SnGe2SiC2 (P1)

SnGe2SiC2 was built from Ge3SiC2 (Cm; itself made from Ge by substitution) by replacing 33.3% of the Ge by Sn in an ordered pattern.

How was it computed?
We optimised the atoms and lattice with plane-wave r2SCAN in VASP. For comparison we relaxed it with PBEsol (VASP) and the machine-learned potential MACE-MPA-0.

Computing times, on virtual CPUs of a shared Intel Xeon server
Method | k-points | One run
r2SCAN (VASP) | 7×7×6 | not given
r2SCAN (GPAW) | 7×7×6 | 8.4 min on 8 CPUs
PBEsol (VASP) | 7×7×6 | not given
MACE-MPA-0 | n/a | under 1 s on 1 CPU
One run is the wall time to compute the 12-atom cell from scratch, at fixed geometry with those k-points, plus any analysis of its bands, orbitals and charges, which differs between methods.

The formation energy's elemental references include diamond-cubic C. The density of states is a broadened average over interpolated bands, and can be 20% or more from the value at the Fermi level itself.

What does the calculation predict?
Method | Formation energy (eV/atom) | Volume per atom (Å³) | Bulk modulus (GPa) | Density of states within 0.4 eV of E_F (states/eV per atom)
r2SCAN | 0.540 | 16.19 | n/a | 0.11
PBEsol | 0.511 | 15.97 | n/a | 0.19
MACE-MPA-0 | 0.476 | 16.43 | 75 | n/a

It has no band gap in r2SCAN.

What is known of its stability?
At 0 K, MACE-MPA-0 finds no imaginary vibration at the zone centre. In r2SCAN it is unstable against its elements.

Where are the atoms?
The crystal is triclinic (P1). Its primitive cell in fractional coordinates:
a, b, c = 6.126, 6.195, 6.271 Å; α, β, γ = 101.26°, 80.02°, 61.12°
C 0.3757 0.3532 0.0069
C 0.8719 0.8425 0.5197
C 0.5924 0.3726 0.081
C 0.0633 0.894 0.6136
Si 0.6836 0.6117 0.0118
Si 0.1548 0.1302 0.5362
Ge 0.9457 0.0229 0.966
Ge 0.8196 0.572 0.6219
Ge 0.4862 0.1732 0.6543
Ge 0.9893 0.6853 0.1528
Sn 0.472 0.5236 0.4698
Sn 0.2955 0.0688 0.1158